Relaxed structures: CaBi2

Films of CaBi2 with (001) faces were cut to different thicknesses. Each has the bulk's composition, and bare surfaces. The in-plane lattice was held at the bulk's, and all atoms relaxed.

CaBi2 (Cmcm), relaxed in PBEsol (Quantum ESPRESSO):
{"group": "Cmcm", "cell": {"a": 4.719, "b": 16.843, "c": 4.507}, "sites": [["Bi", "4c", 0, 0.2572, 0.25], ["Bi", "4c", 0, 0.4335, 0.75], ["Ca", "4c", 0, 0.0982, 0.75]]}

CaBi2 (Cmcm), relaxed in revPBE+D3(BJ) (CP2K):
{"group": "Cmcm", "cell": {"a": 4.674, "b": 16.73, "c": 4.504}, "sites": [["Bi", "4c", 0, 0.2569, 0.25], ["Bi", "4c", 0, 0.4329, 0.75], ["Ca", "4c", 0, 0.0975, 0.75]]}

The (001) surface of CaBi2 (Cmcm), 4.5 Å film, relaxed in PBEsol (Quantum ESPRESSO):
6
Lattice="8.7459 0.001 0 -1.274 4.5446 0 0 0 15.2534" pbc="T T F"
Bi 7.408 2.077 6.337
Ca 1.557 0.436 6.619
Bi 3.587 3.456 6.637
Bi 3.885 1.089 8.617
Ca 5.915 4.109 8.634
Bi 0.064 2.469 8.916

The (001) surface of CaBi2 (Cmcm), 4.5 Å film, relaxed in revPBE+D3(BJ) (CP2K):
6
Lattice="8.6866 0.0078 0 -1.2618 4.501 0 0 0 15.2534" pbc="T T F"
Bi 7.387 2.071 6.299
Ca 1.571 0.44 6.53
Bi 3.613 3.44 6.603
Bi 3.812 1.069 8.65
Ca 5.854 4.069 8.723
Bi 0.037 2.438 8.954

The (001) surface of CaBi2 (Cmcm), 6.8 Å film, relaxed in PBEsol (Quantum ESPRESSO):
9
Lattice="8.7459 0.001 0 -1.274 4.5446 0 0 0 17.5068" pbc="T T F"
Ca 1.464 0.41 6.387
Bi 7.185 2.014 6.436
Bi 3.286 3.372 6.536
Bi 4.182 1.172 8.753
Bi 0.424 2.57 8.753
Ca 5.868 4.096 8.753
Bi 3.286 3.372 10.971
Ca 1.464 0.41 11.12
Bi 7.185 2.014 11.071

The (001) surface of CaBi2 (Cmcm), 6.8 Å film, relaxed in revPBE+D3(BJ) (CP2K):
9
Lattice="8.6866 0.0078 0 -1.2618 4.501 0 0 0 17.5068" pbc="T T F"
Ca 1.489 0.417 6.276
Bi 7.161 2.007 6.385
Bi 3.363 3.37 6.433
Bi 3.923 1.1 8.753
Bi 0.403 2.54 8.753
Ca 5.774 4.046 8.753
Bi 7.161 2.007 11.122
Bi 3.363 3.37 11.074
Ca 1.489 0.417 11.231

The (001) surface of CaBi2 (Cmcm), 9.0 Å film, relaxed in PBEsol (Quantum ESPRESSO):
12
Lattice="8.7459 0.001 0 -1.274 4.5446 0 0 0 19.7602" pbc="T T F"
Ca 1.568 0.44 6.476
Bi 7.501 2.103 6.45
Bi 3.475 3.425 6.644
Bi 3.997 1.121 8.64
Ca 5.94 4.116 8.564
Bi 0.506 2.593 8.861
Bi 6.966 1.953 10.899
Bi 3.475 3.425 11.12
Ca 1.532 0.429 11.196
Bi 3.997 1.121 13.116
Bi -0.029 2.443 13.31
Ca 5.904 4.106 13.284

The (001) surface of CaBi2 (Cmcm), 9.0 Å film, relaxed in revPBE+D3(BJ) (CP2K):
12
Lattice="8.6866 0.0078 0 -1.2618 4.501 0 0 0 19.7602" pbc="T T F"
Ca 1.592 0.446 6.387
Bi 7.442 2.086 6.398
Bi 3.541 3.42 6.565
Bi 3.953 1.108 8.617
Ca 5.916 4.086 8.586
Bi 0.505 2.569 8.843
Bi 6.92 1.94 10.917
Bi 3.471 3.401 11.143
Ca 1.509 0.423 11.174
Bi 3.884 1.089 13.195
Bi -0.017 2.423 13.363
Ca 5.832 4.062 13.373

The (001) surface of CaBi2 (Cmcm), 11.3 Å film, relaxed in PBEsol (Quantum ESPRESSO):
15
Lattice="8.7459 0.001 0 -1.274 4.5446 0 0 0 22.0136" pbc="T T F"
Ca 1.492 0.418 6.402
Bi 7.332 2.055 6.418
Bi 3.177 3.341 6.58
Ca 5.856 4.092 8.626
Bi 4.111 1.153 8.685
Bi 0.448 2.576 8.736
Ca 1.596 0.447 11.007
Bi 6.96 1.951 11.007
Bi 3.371 3.396 11.007
Bi 4.111 1.153 13.329
Bi 0.448 2.576 13.277
Ca 5.856 4.092 13.387
Bi 3.177 3.341 15.434
Ca 1.492 0.418 15.612
Bi 7.332 2.055 15.596

The (001) surface of CaBi2 (Cmcm), 11.3 Å film, relaxed in revPBE+D3(BJ) (CP2K):
15
Lattice="8.6866 0.0078 0 -1.2618 4.501 0 0 0 22.0136" pbc="T T F"
Ca 1.529 0.429 6.344
Bi 7.256 2.034 6.355
Bi 3.304 3.353 6.463
Ca 5.809 4.056 8.642
Bi 4.043 1.133 8.666
Bi 0.4 2.539 8.737
Ca 1.549 0.434 11.007
Bi 6.88 1.929 11.007
Bi 3.291 3.35 11.007
Bi 4.043 1.133 13.347
Bi 0.4 2.539 13.277
Ca 5.809 4.056 13.372
Bi 3.304 3.353 15.55
Ca 1.529 0.429 15.67
Bi 7.256 2.034 15.659
